Relaxed structures: LaCo2P2

One point defect at a time was put into LaCo2P2: P vacancy; La vacancy. The perfect cell has 25 atoms. Its lattice was held, and the atoms relaxed.

A neutral P vacancy in LaCo2P2 (I4/mmm), 25-atom cell, spin-polarized, relaxed in PBEsol (VASP):
{"group": "I4", "cell": {"a": 8.333, "c": 11.069}, "sites": [["Co", "4b", 0, 0.5, 0.0498], ["Co", "8c", 0.097, 0.1987, 0.0521], ["Co", "8c", 0.1025, 0.2045, 0.5505], ["La", "2a", 0, 0, 0.799], ["La", "8c", 0.1005, 0.7004, 0.2997], ["P", "2a", 0, 0, 0.1638], ["P", "8c", 0.0985, 0.7035, 0.6506], ["P", "8c", 0.1023, 0.7004, 0.9451]]}

A neutral La vacancy in LaCo2P2 (I4/mmm), 25-atom cell, spin-polarized, relaxed in PBEsol (VASP) (doubtful: the result may have an error that comes from the set-up or the analysis):
{"group": "I4/m", "cell": {"a": 8.333, "c": 11.069}, "sites": [["Co", "4d", 0, 0.5, 0.25], ["Co", "16i", 0.0986, 0.1991, 0.2503], ["La", "8h", 0.1131, 0.6922, 0.5], ["P", "4e", 0, 0, 0.3584], ["P", "16i", 0.1012, 0.6994, 0.1472]]}
